Crystal record: CdHfSi2O7 (C2)

This crystal was derived from CdSnSi2O7 (C2; itself made from In2Si2O7 by substitution) by replacing Sn by Hf.

How was it computed?
The geometry is from PBE (VASP, 520 eV cutoff) under symmetry constraints. Single-point runs followed with the hybrid PBE0 (VASP). Values from the machine-learned potential MACE-MPA-0 follow a separate relaxation.

Computing times, on virtual CPUs of a shared server
Method | k-points | One run
PBE (VASP) | 5×5×6 | 3.7 min on 2 CPUs
r2SCAN (VASP) | 5×5×6 | 4.2 min on 4 CPUs
PBE0 (VASP) | 3×3×3 | 4.2 min on 12 CPUs
MACE-MPA-0 | n/a | under 1 s on 1 CPU
One run is the wall time to compute the 11-atom cell from scratch, at fixed geometry with those k-points, plus any analysis of its bands, orbitals and charges, which differs between methods.

What does the calculation predict?
Property | Method and value
Band gap (eV) | PBE gives 3.63, PBE0 gives 6.11
Formation energy (eV/atom) | PBE gives −2.718, MACE-MPA-0 gives −2.881
Volume per atom (Å³) | PBE gives 12.57, MACE-MPA-0 gives 12.61
Bulk modulus (GPa) | MACE-MPA-0 gives 143
Harmonic-mean electron mass (m_e) | PBE gives 0.485
Harmonic-mean hole mass (m_e) | PBE gives 2.62

In PBE the gap is indirect; the valence edge is mainly O p; the conduction edge is mainly Cd s and O s.

What is known of its stability?
At 0 K, MACE-MPA-0 finds no imaginary vibration in a supercell of 22 atoms.

Where are the atoms?
The crystal is monoclinic (C2). Its primitive cell in POSCAR format:
CdHfSi2O7
1.0
-5.5236 -0.002 -0.0097
1.2534 -5.3796 -0.0097
0.6471 0.8155 4.6539
O Si Cd Hf
7 2 1 1
Direct
0.8828 0.5958 0.7967
0.4042 0.1172 0.2033
0.021 0.3405 0.2404
0.6595 0.979 0.7596
0.059 0.941 0.5
0.6183 0.6228 0.2846
0.3772 0.3817 0.7154
0.214 0.2052 0.4146
0.7948 0.786 0.5854
0.2904 0.7096 0
0.6788 0.3212 0